Relaxed structures: Mg2Cd2Zn3O7

In Mg2Cd2Zn3O7, every O atom was replaced by S, Se or Te. Each began in the structure of Mg2Cd2Zn3O7, and the atoms and the lattice relaxed within its symmetry.

Mg2Cd2Zn3O7 (R3m), relaxed in RPBE (SIESTA):
{"group": "R3m", "cell": {"a": 3.382, "c": 59.213}, "sites": [["Cd", "3a", 0, 0, 0.14], ["Cd", "3a", 0, 0, 0.5723], ["Mg", "3a", 0, 0, 0.0012], ["Mg", "3a", 0, 0, 0.7133], ["O", "3a", 0, 0, 0.1021], ["O", "3a", 0, 0, 0.2557], ["O", "3a", 0, 0, 0.3905], ["O", "3a", 0, 0, 0.5344], ["O", "3a", 0, 0, 0.6791], ["O", "3a", 0, 0, 0.8234], ["O", "3a", 0, 0, 0.9671], ["Zn", "3a", 0, 0, 0.2893], ["Zn", "3a", 0, 0, 0.4245], ["Zn", "3a", 0, 0, 0.8571]]}

Mg2Cd2Zn3Se7 (R3m), relaxed in RPBE (SIESTA):
{"group": "R3m", "cell": {"a": 4.258, "c": 73.108}, "sites": [["Cd", "3a", 0, 0, 0.1422], ["Cd", "3a", 0, 0, 0.5713], ["Mg", "3a", 0, 0, 0.7148], ["Mg", "3a", 0, 0, 0.9995], ["Se", "3a", 0, 0, 0.1052], ["Se", "3a", 0, 0, 0.2521], ["Se", "3a", 0, 0, 0.3936], ["Se", "3a", 0, 0, 0.5343], ["Se", "3a", 0, 0, 0.6787], ["Se", "3a", 0, 0, 0.823], ["Se", "3a", 0, 0, 0.9634], ["Zn", "3a", 0, 0, 0.2865], ["Zn", "3a", 0, 0, 0.428], ["Zn", "3a", 0, 0, 0.8574]]}
